Relaxed structures: Zr4CN3

The amount of Pb in Zr4CN3 was varied, by putting it in place of one Zr atom (next to 2 C and 4 N) in cells of 32, 16 and 8 atoms. In each cell the atoms and the lattice relaxed.

Pb substituting for Zr (next to 2 C and 4 N) in Zr4CN3 (Pm-3m), 6.25% Pb, relaxed in PBEsol (Quantum ESPRESSO):
{"group": "I4/mmm", "cell": {"a": 9.235, "c": 9.223}, "sites": [["C", "4d", 0, 0.5, 0.25], ["C", "4e", 0, 0, 0.2393], ["N", "8f", 0.25, 0.25, 0.25], ["N", "8i", 0, 0.2507, 0], ["N", "8j", 0, 0.2625, 0.5], ["Pb", "2b", 0, 0, 0.5], ["Zr", "2a", 0, 0, 0], ["Zr", "4c", 0, 0.5, 0], ["Zr", "8h", 0.2469, 0.2469, 0], ["Zr", "16n", 0, 0.2522, 0.2474]]}

Pb substituting for Zr (next to 2 C and 4 N) in Zr4CN3 (Pm-3m), 12.5% Pb, relaxed in PBEsol (Quantum ESPRESSO):
{"group": "I4/mmm", "cell": {"a": 6.586, "c": 9.305}, "sites": [["C", "4e", 0, 0, 0.2384], ["N", "4d", 0, 0.5, 0.25], ["N", "8h", 0.2366, 0.2366, 0], ["Pb", "2b", 0, 0, 0.5], ["Zr", "2a", 0, 0, 0], ["Zr", "4c", 0, 0.5, 0], ["Zr", "8f", 0.25, 0.25, 0.25]]}

Pb substituting for Zr (next to 2 C and 4 N) in Zr4CN3 (Pm-3m), 25% Pb, relaxed in PBEsol (Quantum ESPRESSO):
8
Lattice="-4.7334 0 0 0 -4.6138 0 0 0 4.7334" pbc="T T T"
N -2.367 -2.307 0
Pb 0 -2.307 0
Zr -2.367 0 0
C 0 0 0
Zr -2.367 -2.307 2.367
N 0 -2.307 2.367
N -2.367 0 2.367
Zr 0 0 2.367
